Relaxed structures: W2MoO9

Biaxial strain was applied to W2MoO9 in the (010) plane. Positive strain is tensile. Indices refer to the conventional cell of the ordered crystal (Cmmm). On the hexagonal axes of the simpler crystal in which Mo and W aren't told apart, (010) is of the type {10-10}. The atoms and the rest of the lattice relaxed, so that the only stress is the imposed one.

W2MoO9 (Cmmm), -1.5% biaxial strain in the (010) plane, relaxed in PBEsol (VASP):
{"group": "Cmmm", "cell": {"a": 7.296, "b": 12.86, "c": 3.746}, "sites": [["Mo", "2b", 0, 0.5, 0], ["O", "2c", 0, 0.5, 0.5], ["O", "4f", 0.25, 0.25, 0.5], ["O", "4i", 0, 0.2121, 0], ["O", "8p", 0.1781, 0.3926, 0], ["W", "4e", 0.25, 0.25, 0]]}

W2MoO9 (Cmmm), -3% biaxial strain in the (010) plane, relaxed in PBEsol (VASP):
{"group": "Cmmm", "cell": {"a": 7.185, "b": 12.924, "c": 3.689}, "sites": [["Mo", "2b", 0, 0.5, 0], ["O", "2c", 0, 0.5, 0.5], ["O", "4f", 0.25, 0.25, 0.5], ["O", "4i", 0, 0.2093, 0], ["O", "8p", 0.179, 0.3924, 0], ["W", "4e", 0.25, 0.25, 0]]}

W2MoO9 (Cmmm), -4.5% biaxial strain in the (010) plane, relaxed in PBEsol (VASP):
{"group": "Cmmm", "cell": {"a": 7.074, "b": 12.992, "c": 3.631}, "sites": [["Mo", "2b", 0, 0.5, 0], ["O", "2c", 0, 0.5, 0.5], ["O", "4f", 0.25, 0.25, 0.5], ["O", "4i", 0, 0.2062, 0], ["O", "8p", 0.1799, 0.392, 0], ["W", "4e", 0.25, 0.25, 0]]}

W2MoO9 (Cmmm), -4.5% biaxial strain in the (010) plane, other dimensions held, relaxed in PBEsol (VASP):
{"group": "Cmmm", "cell": {"a": 7.074, "b": 12.797, "c": 3.631}, "sites": [["Mo", "2b", 0, 0.5, 0], ["O", "2c", 0, 0.5, 0.5], ["O", "4f", 0.25, 0.25, 0.5], ["O", "4i", 0, 0.2057, 0], ["O", "8p", 0.1819, 0.3932, 0], ["W", "4e", 0.25, 0.25, 0]]}
